Relaxed structures: RbKTl2BrCl3

In RbKTl2BrCl3, every K atom was replaced by Li, Na, Ag or Cs. Each began in the structure of RbKTl2BrCl3, and the atoms and the lattice relaxed within its symmetry.

RbKTl2BrCl3 (Pm), relaxed in r2SCAN:
{"group": "Pm", "cell": {"a": 7.986, "b": 4.601, "c": 8.008, "beta": 109.57}, "sites": [["Br", "1a", 0.7472, 0, 0.253], ["Cl", "1a", 0.2614, 0, 0.7601], ["Cl", "1b", 0.2527, 0.5, 0.246], ["Cl", "1b", 0.741, 0.5, 0.7473], ["K", "1b", 0.4931, 0.5, 0.9925], ["Rb", "1a", 0.0012, 0, 0.9921], ["Tl", "1a", 0.493, 0, 0.5021], ["Tl", "1b", 0.0103, 0.5, 0.5069]]}

RbLiTl2BrCl3 (Pm), relaxed in PBEsol:
{"group": "Pm", "cell": {"a": 7.899, "b": 4.211, "c": 8.048, "beta": 110.0}, "sites": [["Br", "1a", 0.7444, 0, 0.2434], ["Cl", "1a", 0.3291, 0, 0.8124], ["Cl", "1b", 0.2188, 0.5, 0.288], ["Cl", "1b", 0.721, 0.5, 0.7732], ["Li", "1b", 0.4932, 0.5, 0.8964], ["Rb", "1a", 0.0157, 0, 0.994], ["Tl", "1a", 0.4951, 0, 0.4948], ["Tl", "1b", 0.9827, 0.5, 0.4978]]}

RbNaTl2BrCl3 (Pm), relaxed in PBEsol:
{"group": "Pm", "cell": {"a": 7.833, "b": 4.378, "c": 7.928, "beta": 110.74}, "sites": [["Br", "1a", 0.7281, 0, 0.2285], ["Cl", "1a", 0.286, 0, 0.7771], ["Cl", "1b", 0.2349, 0.5, 0.2709], ["Cl", "1b", 0.7333, 0.5, 0.762], ["Na", "1b", 0.5097, 0.5, 0.9649], ["Rb", "1a", 0.0108, 0, 0.9933], ["Tl", "1a", 0.4968, 0, 0.5032], ["Tl", "1b", 0.0004, 0.5, 0.5002]]}

RbAgTl2BrCl3 (Pm), relaxed in PBEsol:
{"group": "Pm", "cell": {"a": 6.97, "b": 4.551, "c": 8.541, "beta": 111.25}, "sites": [["Ag", "1b", 0.3226, 0.5, 0.0754], ["Br", "1a", 0.5196, 0, 0.166], ["Cl", "1a", 0.4891, 0, 0.6663], ["Cl", "1b", 0.0377, 0.5, 0.793], ["Cl", "1b", 0.1084, 0.5, 0.2873], ["Rb", "1a", 0.8892, 0, 0.9997], ["Tl", "1a", 0.0496, 0, 0.5299], ["Tl", "1b", 0.5838, 0.5, 0.4824]]}

RbCsTl2BrCl3 (Pm), relaxed in PBEsol:
{"group": "Pm", "cell": {"a": 8.05, "b": 4.676, "c": 8.09, "beta": 109.34}, "sites": [["Br", "1a", 0.2727, 0, 0.7623], ["Cl", "1a", 0.7364, 0, 0.2381], ["Cl", "1b", 0.2598, 0.5, 0.2485], ["Cl", "1b", 0.7377, 0.5, 0.7521], ["Cs", "1b", 0.99, 0.5, 0.4924], ["Rb", "1a", 0.9946, 0, 0.0021], ["Tl", "1a", 0.5013, 0, 0.4958], ["Tl", "1b", 0.5075, 0.5, 0.0088]]}

RbAgTl2BrCl3 (Pm), held on the lattice of RbKTl2BrCl3, relaxed in r2SCAN:
{"group": "Pm", "cell": {"a": 7.987, "b": 4.601, "c": 8.007, "beta": 109.57}, "sites": [["Ag", "1b", 0.4565, 0.5, 0.8515], ["Br", "1a", 0.7751, 0, 0.2919], ["Cl", "1a", 0.3154, 0, 0.8277], ["Cl", "1b", 0.2281, 0.5, 0.2714], ["Cl", "1b", 0.7306, 0.5, 0.7563], ["Rb", "1a", 0.9963, 0, 0.0014], ["Tl", "1a", 0.4857, 0, 0.4816], ["Tl", "1b", 0.0123, 0.5, 0.5183]]}

RbAgTl2BrCl3 (Pm), held on the lattice of RbKTl2BrCl3, relaxed in PBEsol:
{"group": "Pm", "cell": {"a": 7.892, "b": 4.545, "c": 7.892, "beta": 109.62}, "sites": [["Ag", "1b", 0.8143, 0.5, 0.4383], ["Br", "1a", 0.3108, 0, 0.7889], ["Cl", "1a", 0.8311, 0, 0.3158], ["Cl", "1b", 0.2749, 0.5, 0.2269], ["Cl", "1b", 0.7533, 0.5, 0.7285], ["Rb", "1a", 0.0053, 0, 0.9919], ["Tl", "1a", 0.48, 0, 0.4869], ["Tl", "1b", 0.5304, 0.5, 0.0228]]}
